Relaxed structures: PdSi

Superlattices of PdSi and PtSi were built with (100) interfaces. Each has n planes of Pd and then n of Pt, and n was varied. Each stands free: its atoms and lattice relaxed, so the two kinds of layer share one in-plane lattice. The two pure crystals are given unstrained, in the same structure.

PdPtSi2 (P21/m), 1 + 1 superlattice, relaxed in PBEsol (VASP):
{"group": "P2_1/m", "cell": {"a": 5.544, "b": 3.555, "c": 5.978, "beta": 90.12}, "sites": [["Pd", "2e", 0.0024, 0.25, 0.1886], ["Pt", "2e", 0.4976, 0.75, 0.6933], ["Si", "2e", 0.1791, 0.25, 0.5804], ["Si", "2e", 0.3236, 0.75, 0.0814]]}

PdPtSi2 (Pmn21), 2 + 2 superlattice, relaxed in PBEsol (VASP):
{"group": "Pmn2_1", "cell": {"a": 3.542, "b": 11.136, "c": 5.975}, "sites": [["Pd", "2a", 0, 0.1222, 0.6892], ["Pd", "2a", 0, 0.874, 0.8107], ["Pt", "2a", 0, 0.3735, 0.807], ["Pt", "2a", 0, 0.6255, 0.6931], ["Si", "2a", 0, 0.0355, 0.0802], ["Si", "2a", 0, 0.285, 0.4194], ["Si", "2a", 0, 0.5363, 0.0807], ["Si", "2a", 0, 0.7867, 0.4198]]}
